Relaxed structures: Mo3Ga

In Mo3Ga, every Mo atom was replaced by Nb or Re. Each began in the structure of Mo3Ga, and the atoms and the lattice relaxed within its symmetry.

Mo3Ga (Pm-3n), relaxed in r2SCAN+SOC (our DFT code):
{"group": "Pm-3n", "cell": {"a": 4.94}, "sites": [["Ga", "2a", 0, 0, 0], ["Mo", "6c", 0, 0.5, 0.25]]}

Re3Ga (Pm-3n), unstable to distortion according to a learned potential, relaxed in PBEsol (our DFT code):
{"group": "Pm-3n", "cell": {"a": 4.872}, "sites": [["Ga", "2a", 0, 0, 0], ["Re", "6c", 0, 0.5, 0.25]]}

Re3Ga (Pm-3n), unstable to distortion according to a learned potential, relaxed in PBE (GPAW):
{"group": "Pm-3n", "cell": {"a": 4.923}, "sites": [["Ga", "2a", 0, 0, 0], ["Re", "6c", 0, 0.5, 0.25]]}

Re3Ga (Pm-3n), unstable to distortion according to a learned potential, relaxed in r2SCAN+SOC (our DFT code):
{"group": "Pm-3n", "cell": {"a": 4.888}, "sites": [["Ga", "2a", 0, 0, 0], ["Re", "6c", 0, 0.5, 0.25]]}

Nb3Ga (Pm-3n), held on the lattice of Mo3Ga, relaxed in r2SCAN (our DFT code):
{"group": "Pm-3n", "cell": {"a": 4.939}, "sites": [["Ga", "2a", 0, 0, 0], ["Nb", "6c", 0, 0.5, 0.25]]}

Nb3Ga (Pm-3n), held on the lattice of Mo3Ga, relaxed in PBEsol (our DFT code):
{"group": "Pm-3n", "cell": {"a": 4.912}, "sites": [["Ga", "2a", 0, 0, 0], ["Nb", "6c", 0, 0.5, 0.25]]}

Nb3Ga (Pm-3n), held on the lattice of Mo3Ga, relaxed in PBE (GPAW):
{"group": "Pm-3n", "cell": {"a": 4.965}, "sites": [["Ga", "2a", 0, 0, 0], ["Nb", "6c", 0, 0.5, 0.25]]}

Nb3Ga (Pm-3n), held on the lattice of Mo3Ga, relaxed in r2SCAN+SOC (our DFT code):
{"group": "Pm-3n", "cell": {"a": 4.94}, "sites": [["Ga", "2a", 0, 0, 0], ["Nb", "6c", 0, 0.5, 0.25]]}
